Relaxed structures: WMoSe2Te2

One point defect at a time was put into WMoSe2Te2: Mo vacancy (next to 4 Se and 2 Te); Se-on-Te antisite (next to 3 W); Te vacancy (next to 3 Mo). The perfect cell has 24 atoms. Its lattice was held, and the atoms relaxed.

WMoSe2Te2 (Pmm2), relaxed in r2SCAN+rVV10 (our DFT code):
{"group": "Pmm2", "cell": {"a": 3.423, "b": 13.796, "c": 5.911}, "sites": [["Mo", "1a", 0, 0, 0.3417], ["Mo", "1c", 0.5, 0, 0.8607], ["Se", "2h", 0.5, 0.119, 0.1857], ["Se", "2h", 0.5, 0.3806, 0.8142], ["Te", "2g", 0, 0.1318, 0.6838], ["Te", "2g", 0, 0.3679, 0.3164], ["W", "1b", 0, 0.5, 0.659], ["W", "1d", 0.5, 0.5, 0.1386]]}

WMoSe2Te2 (Pmm2), relaxed in r2SCAN+rVV10+SOC (our DFT code):
{"group": "Pmm2", "cell": {"a": 3.423, "b": 13.793, "c": 5.913}, "sites": [["Mo", "1a", 0, 0, 0.3412], ["Mo", "1c", 0.5, 0, 0.8605], ["Se", "2h", 0.5, 0.119, 0.1852], ["Se", "2h", 0.5, 0.3805, 0.8146], ["Te", "2g", 0, 0.1319, 0.6834], ["Te", "2g", 0, 0.3679, 0.3168], ["W", "1b", 0, 0.5, 0.6596], ["W", "1d", 0.5, 0.5, 0.1388]]}

WMoSe2Te2 (Pmm2), relaxed in optB88-vdW (CP2K):
{"group": "Pmm2", "cell": {"a": 3.482, "b": 14.01, "c": 6.006}, "sites": [["Mo", "1a", 0, 0, 0.3431], ["Mo", "1c", 0.5, 0, 0.8637], ["Se", "2h", 0.5, 0.1183, 0.1876], ["Se", "2h", 0.5, 0.3812, 0.8121], ["Te", "2g", 0, 0.1317, 0.6863], ["Te", "2g", 0, 0.3682, 0.3139], ["W", "1b", 0, 0.5, 0.658], ["W", "1d", 0.5, 0.5, 0.1352]]}

A neutral Mo vacancy (next to 4 Se and 2 Te) in WMoSe2Te2 (Pmm2), 24-atom cell, relaxed in r2SCAN+rVV10 (our DFT code):
{"group": "Amm2", "cell": {"a": 13.796, "b": 6.846, "c": 11.823}, "sites": [["Mo", "2a", 0, 0, 0.3236], ["Mo", "4d", 0, 0.2489, 0.5637], ["Se", "8f", 0.1185, 0.2436, 0.4034], ["Se", "8f", 0.3806, 0.2495, 0.595], ["Te", "4c", 0.1268, 0, 0.6682], ["Te", "4c", 0.1316, 0, 0.152], ["Te", "4c", 0.3677, 0, 0.3434], ["Te", "4c", 0.368, 0, 0.8442], ["W", "2b", 0.5, 0, 0.1723], ["W", "2b", 0.5, 0, 0.6729], ["W", "4e", 0.5, 0.2495, 0.4327]]}

A neutral Mo vacancy (next to 4 Se and 2 Te) in WMoSe2Te2 (Pmm2), 24-atom cell, relaxed in rVV10 (our DFT code):
{"group": "Amm2", "cell": {"a": 13.823, "b": 6.959, "c": 12.006}, "sites": [["Mo", "2a", 0, 0, 0.3218], ["Mo", "4d", 0, 0.2498, 0.063], ["Se", "8f", 0.1199, 0.2444, 0.4023], ["Se", "8f", 0.3786, 0.2494, 0.5962], ["Te", "4c", 0.1292, 0, 0.6655], ["Te", "4c", 0.1341, 0, 0.151], ["Te", "4c", 0.3656, 0, 0.3447], ["Te", "4c", 0.3659, 0, 0.8455], ["W", "2b", 0.5, 0, 0.1735], ["W", "2b", 0.5, 0, 0.6741], ["W", "4e", 0.5, 0.2494, 0.4339]]}

A neutral Mo vacancy (next to 4 Se and 2 Te) in WMoSe2Te2 (Pmm2), 24-atom cell, relaxed in r2SCAN+rVV10+SOC (our DFT code):
{"group": "Amm2", "cell": {"a": 13.793, "b": 6.845, "c": 11.827}, "sites": [["Mo", "2a", 0, 0, 0.3234], ["Mo", "4d", 0, 0.2491, 0.5637], ["Se", "8f", 0.1184, 0.2436, 0.4035], ["Se", "8f", 0.3804, 0.2495, 0.595], ["Te", "4c", 0.1267, 0, 0.6682], ["Te", "4c", 0.1317, 0, 0.1521], ["Te", "4c", 0.3676, 0, 0.3434], ["Te", "4c", 0.3679, 0, 0.8442], ["W", "2b", 0.5, 0, 0.1721], ["W", "2b", 0.5, 0, 0.6727], ["W", "4e", 0.5, 0.2495, 0.4328]]}

A neutral Mo vacancy (next to 4 Se and 2 Te) in WMoSe2Te2 (Pmm2), 24-atom cell, relaxed in optB88-vdW (CP2K):
{"group": "Amm2", "cell": {"a": 14.01, "b": 6.964, "c": 12.013}, "sites": [["Mo", "2a", 0, 0, 0.3212], ["Mo", "4d", 0, 0.2485, 0.5609], ["Se", "8f", 0.1176, 0.2429, 0.4014], ["Se", "8f", 0.3812, 0.2495, 0.5976], ["Te", "4c", 0.1277, 0, 0.6632], ["Te", "4c", 0.1317, 0, 0.1493], ["Te", "4c", 0.368, 0, 0.3462], ["Te", "4c", 0.3683, 0, 0.8469], ["W", "2b", 0.5, 0, 0.1743], ["W", "2b", 0.5, 0, 0.6747], ["W", "4e", 0.5, 0.2494, 0.4359]]}

A neutral Se-on-Te antisite (next to 3 W) in WMoSe2Te2 (Pmm2), 24-atom cell, relaxed in r2SCAN+rVV10 (our DFT code):
24
Lattice="-3.4231 0 -5.9115 3.4231 0 -5.9115 0 -13.7961 0" pbc="T T T"
Se 0 -8.534 -9.931
Te 0 -5.066 -9.935
Mo 0 -13.788 -9.821
W 0 -6.931 -7.942
Te 0 -11.962 -7.807
Te 0 -1.806 -7.796
Se -1.71 -8.577 -6.991
Se 1.71 -8.577 -6.991
Se -1.706 -5.294 -6.988
Se 1.706 -5.294 -6.988
Mo -1.71 -13.781 -6.752
Mo 1.71 -13.781 -6.752
W -1.741 -6.934 -5.057
W 1.741 -6.934 -5.057
Se -1.716 -12.139 -4.83
Se 1.716 -12.139 -4.83
Se -1.709 -1.629 -4.832
Se 1.709 -1.629 -4.832
Te 0 -8.75 -4.029
Te 0 -5.121 -4.031
Mo 0 -13.78 -3.91
W 0 -6.932 -1.999
Te 0 -11.966 -1.886
Te 0 -1.803 -1.887

A neutral Se-on-Te antisite (next to 3 W) in WMoSe2Te2 (Pmm2), 24-atom cell, relaxed in rVV10 (our DFT code):
24
Lattice="-3.4794 0 -6.003 3.4794 0 -6.003 0 -13.8233 0" pbc="T T T"
Se 0 -8.581 -10.091
Te 0 -5.047 -10.096
Mo 0 -13.815 -9.968
W 0 -6.946 -8.07
Te 0 -11.957 -7.922
Te 0 -1.836 -7.91
Se -1.739 -8.622 -7.105
Se 1.739 -8.622 -7.105
Se -1.734 -5.279 -7.102
Se 1.734 -5.279 -7.102
Mo -1.737 -13.807 -6.851
Mo 1.737 -13.807 -6.851
W -1.771 -6.949 -5.141
W 1.771 -6.949 -5.141
Se -1.744 -12.136 -4.9
Se 1.744 -12.136 -4.9
Se -1.737 -1.656 -4.902
Se 1.737 -1.656 -4.902
Te 0 -8.797 -4.098
Te 0 -5.104 -4.101
Mo 0 -13.806 -3.965
W 0 -6.946 -2.036
Te 0 -11.962 -1.907
Te 0 -1.833 -1.909

A neutral Se-on-Te antisite (next to 3 W) in WMoSe2Te2 (Pmm2), 24-atom cell, relaxed in r2SCAN+rVV10+SOC (our DFT code):
24
Lattice="-3.4227 0 -5.9134 3.4227 0 -5.9134 0 -13.7928 0" pbc="T T T"
Se 0 -8.532 -9.933
Te 0 -5.063 -9.936
Mo 0 -13.785 -9.827
W 0 -6.929 -7.942
Te 0 -11.958 -7.811
Te 0 -1.806 -7.801
Se -1.71 -8.575 -6.991
Se 1.71 -8.575 -6.991
Se -1.706 -5.291 -6.988
Se 1.706 -5.291 -6.988
Mo -1.71 -13.778 -6.755
Mo 1.71 -13.778 -6.755
W -1.742 -6.932 -5.058
W 1.742 -6.932 -5.058
Se -1.715 -12.136 -4.834
Se 1.715 -12.136 -4.834
Se -1.709 -1.629 -4.836
Se 1.709 -1.629 -4.836
Te 0 -8.748 -4.028
Te 0 -5.119 -4.03
Mo 0 -13.777 -3.914
W 0 -6.93 -1.997
Te 0 -11.963 -1.888
Te 0 -1.804 -1.889

A neutral Se-on-Te antisite (next to 3 W) in WMoSe2Te2 (Pmm2), 24-atom cell, relaxed in optB88-vdW (CP2K):
24
Lattice="-3.4819 0 -6.0065 3.4819 0 -6.0065 0 -14.01 0" pbc="T T T"
Se 0 -8.657 -10.102
Te 0 -5.146 -10.106
Mo 0 -13.999 -9.974
W 0 -7.04 -8.076
Te 0 -12.147 -7.921
Te 0 -1.83 -7.91
Se -1.74 -8.703 -7.113
Se 1.74 -8.703 -7.113
Se -1.736 -5.389 -7.11
Se 1.736 -5.389 -7.11
Mo -1.739 -13.993 -6.846
Mo 1.739 -13.993 -6.846
W -1.775 -7.044 -5.152
W 1.775 -7.044 -5.152
Se -1.745 -12.334 -4.9
Se 1.745 -12.334 -4.9
Se -1.739 -1.643 -4.901
Se 1.739 -1.643 -4.901
Te 0 -8.884 -4.104
Te 0 -5.208 -4.107
Mo 0 -13.992 -3.968
W 0 -7.042 -2.034
Te 0 -12.153 -1.904
Te 0 -1.828 -1.905

A neutral Te vacancy (next to 3 Mo) in WMoSe2Te2 (Pmm2), 24-atom cell, relaxed in r2SCAN+rVV10 (our DFT code):
23
Lattice="-3.4231 0 -5.9115 3.4231 0 -5.9115 0 -13.7961 0" pbc="T T T"
Te 0 -8.693 -9.925
Te 0 -5.045 -9.912
Mo 0 -0.023 -9.781
W 0 -6.876 -7.896
Te 0 -11.971 -7.825
Se -1.714 -8.52 -6.979
Se 1.714 -8.52 -6.979
Se -1.707 -5.221 -6.981
Se 1.707 -5.221 -6.981
Mo -1.63 -0.029 -6.795
Mo 1.63 -0.029 -6.795
W -1.714 -6.868 -5.062
W 1.714 -6.868 -5.062
Se -1.746 -12.202 -4.873
Se 1.746 -12.202 -4.873
Se -1.701 -1.662 -4.846
Se 1.701 -1.662 -4.846
Te 0 -8.69 -4.011
Te 0 -5.049 -4.012
Mo 0 -0.027 -3.924
W 0 -6.867 -1.984
Te 0 -12.039 -1.858
Te 0 -1.833 -1.902

A neutral Te vacancy (next to 3 Mo) in WMoSe2Te2 (Pmm2), 24-atom cell, relaxed in rVV10 (our DFT code):
23
Lattice="-3.4794 0 -6.003 3.4794 0 -6.003 0 -13.8233 0" pbc="T T T"
Te 0 -8.738 -10.085
Te 0 -5.024 -10.071
Mo 0 -0.026 -9.922
W 0 -6.889 -8.023
Te 0 -11.963 -7.938
Se -1.743 -8.563 -7.092
Se 1.743 -8.563 -7.092
Se -1.735 -5.203 -7.095
Se 1.735 -5.203 -7.095
Mo -1.65 -0.034 -6.896
Mo 1.65 -0.034 -6.896
W -1.743 -6.88 -5.147
W 1.743 -6.88 -5.147
Se -1.773 -12.205 -4.941
Se 1.773 -12.205 -4.941
Se -1.731 -1.694 -4.914
Se 1.731 -1.694 -4.914
Te 0 -8.735 -4.08
Te 0 -5.031 -4.081
Mo 0 -0.032 -3.98
W 0 -6.88 -2.02
Te 0 -12.043 -1.881
Te 0 -1.864 -1.921

A neutral Te vacancy (next to 3 Mo) in WMoSe2Te2 (Pmm2), 24-atom cell, relaxed in r2SCAN+rVV10+SOC (our DFT code):
23
Lattice="-3.4227 0 -5.9134 3.4227 0 -5.9134 0 -13.7928 0" pbc="T T T"
Te 0 -8.692 -9.926
Te 0 -5.044 -9.914
Mo 0 -0.021 -9.789
W 0 -6.875 -7.895
Te 0 -11.967 -7.831
Se -1.714 -8.52 -6.979
Se 1.714 -8.52 -6.979
Se -1.707 -5.22 -6.981
Se 1.707 -5.22 -6.981
Mo -1.629 -0.028 -6.798
Mo 1.629 -0.028 -6.798
W -1.714 -6.867 -5.063
W 1.714 -6.867 -5.063
Se -1.745 -12.197 -4.877
Se 1.745 -12.197 -4.877
Se -1.7 -1.662 -4.849
Se 1.7 -1.662 -4.849
Te 0 -8.689 -4.01
Te 0 -5.049 -4.011
Mo 0 -0.026 -3.928
W 0 -6.867 -1.981
Te 0 -12.035 -1.861
Te 0 -1.832 -1.904

A neutral Te vacancy (next to 3 Mo) in WMoSe2Te2 (Pmm2), 24-atom cell, relaxed in optB88-vdW (CP2K):
23
Lattice="-3.4819 0 -6.0065 3.4819 0 -6.0065 0 -14.01 0" pbc="T T T"
Te 0 -8.822 -10.093
Te 0 -5.126 -10.081
Mo 0 -0.026 -9.941
W 0 -6.981 -8.023
Te 0 -12.157 -7.943
Se -1.743 -8.642 -7.098
Se 1.743 -8.642 -7.098
Se -1.738 -5.31 -7.1
Se 1.738 -5.31 -7.1
Mo -1.651 -0.03 -6.886
Mo 1.651 -0.03 -6.886
W -1.744 -6.974 -5.159
W 1.744 -6.974 -5.159
Se -1.772 -12.397 -4.941
Se 1.772 -12.397 -4.941
Se -1.729 -1.682 -4.916
Se 1.729 -1.682 -4.916
Te 0 -8.82 -4.086
Te 0 -5.134 -4.086
Mo 0 -0.028 -3.986
W 0 -6.974 -2.016
Te 0 -12.23 -1.881
Te 0 -1.854 -1.918
